Relaxed structures: NaMo3Se3

Films of NaMo3Se3 with (0001) faces were cut to different thicknesses. Each has the bulk's composition, and bare surfaces. Indices refer to the conventional cell of the ordered crystal (P63/m). The in-plane lattice was held at the bulk's, and all atoms relaxed.

NaMo3Se3 (P63/m), relaxed in PBEsol (GPAW):
{"group": "P6_3/m", "cell": {"a": 8.598, "c": 4.463}, "sites": [["Mo", "6h", 0.0435, 0.8484, 0.25], ["Na", "2c", "1/3", "2/3", 0.25], ["Se", "6h", 0.0848, 0.7008, 0.75]]}

The (0001) surface of NaMo3Se3 (P63/m), 4.5 Å film, relaxed in PBEsol (GPAW):
14
Lattice="8.5975 0 0 -4.2988 7.4457 0 0 0 15.2332" pbc="T T F"
Se 2.918 0.002 6.464
Se 7.137 2.526 6.464
Se 2.841 4.918 6.464
Mo 0.742 1.286 6.577
Mo -3.556 6.16 6.577
Mo 2.814 7.445 6.577
Na 4.299 2.482 7.618
Na 0 4.964 7.615
Mo 1.485 0.001 8.656
Mo 7.854 1.286 8.656
Mo 3.557 6.159 8.656
Se 1.457 2.528 8.769
Se -2.838 4.92 8.769
Se 1.381 7.444 8.769

The (0001) surface of NaMo3Se3 (P63/m), 6.7 Å film, relaxed in PBEsol (GPAW):
21
Lattice="8.5975 0 0 -4.2988 7.4457 0 0 0 17.4664" pbc="T T F"
Se 2.948 0.259 6.473
Se 6.899 2.423 6.473
Se 3.05 4.763 6.473
Mo 0.603 1.283 6.558
Mo -3.489 6.282 6.558
Mo 2.886 7.326 6.558
Na 0 4.964 6.865
Mo 1.576 0.147 8.733
Mo 7.682 1.291 8.733
Na 4.299 2.482 8.733
Se 1.221 2.719 8.733
Se -2.555 5.029 8.733
Mo 3.638 6.007 8.733
Se 1.334 7.144 8.733
Na 0 4.964 10.601
Mo 0.603 1.283 10.909
Mo -3.489 6.282 10.909
Mo 2.886 7.326 10.909
Se 2.948 0.259 10.994
Se 6.899 2.423 10.994
Se 3.05 4.763 10.994

The (0001) surface of NaMo3Se3 (P63/m), 8.9 Å film, relaxed in PBEsol (GPAW):
28
Lattice="8.5975 0 0 -4.2988 7.4457 0 0 0 19.6996" pbc="T T F"
Se 2.938 0.149 6.416
Se 7 2.47 6.416
Se 2.959 4.827 6.416
Mo 0.66 1.282 6.569
Mo -3.518 6.233 6.569
Mo 2.858 7.376 6.569
Na 0 4.964 7.245
Na 4.299 2.482 7.739
Mo 1.554 0.099 8.694
Mo 7.735 1.296 8.694
Mo 3.607 6.051 8.694
Se 1.319 2.669 8.756
Se -2.647 4.968 8.756
Se 1.327 7.254 8.756
Se 2.971 0.192 10.943
Se 6.945 2.477 10.943
Se 2.979 4.776 10.943
Mo 0.692 1.395 11.005
Mo -3.436 6.149 11.005
Mo 2.745 7.347 11.005
Na 0 4.964 11.961
Na 4.299 2.482 12.455
Mo 1.441 0.07 13.131
Mo 7.817 1.213 13.131
Mo 3.639 6.163 13.131
Se 1.34 2.619 13.283
Se -2.701 4.976 13.283
Se 1.361 7.297 13.283

The (0001) surface of NaMo3Se3 (P63/m), 11.2 Å film, relaxed in PBEsol (GPAW):
35
Lattice="8.5975 0 0 -4.2988 7.4457 0 0 0 21.9328" pbc="T T F"
Se 2.925 0.394 6.458
Se 6.794 2.336 6.458
Se 3.178 4.715 6.458
Mo 0.541 1.317 6.564
Mo -3.429 6.318 6.564
Mo 2.887 7.256 6.564
Na 0 4.964 6.942
Na 4.299 2.482 8.247
Mo 1.543 0.231 8.715
Mo 7.626 1.22 8.715
Mo 3.728 5.994 8.715
Se 1.084 2.787 8.758
Se -2.427 5.113 8.758
Se 1.343 6.991 8.758
Se 2.967 0.496 10.966
Mo 0.54 1.42 10.966
Se 6.685 2.321 10.966
Se 3.245 4.629 10.966
Na 0 4.964 10.966
Mo -3.339 6.268 10.966
Mo 2.799 7.203 10.966
Mo 1.543 0.231 13.218
Mo 7.626 1.22 13.218
Se 1.084 2.787 13.175
Se -2.427 5.113 13.175
Mo 3.728 5.994 13.218
Se 1.343 6.991 13.175
Na 4.299 2.482 13.686
Na 0 4.964 14.991
Mo 0.541 1.317 15.369
Mo -3.429 6.318 15.369
Mo 2.887 7.256 15.369
Se 2.925 0.394 15.475
Se 6.794 2.336 15.475
Se 3.178 4.715 15.475
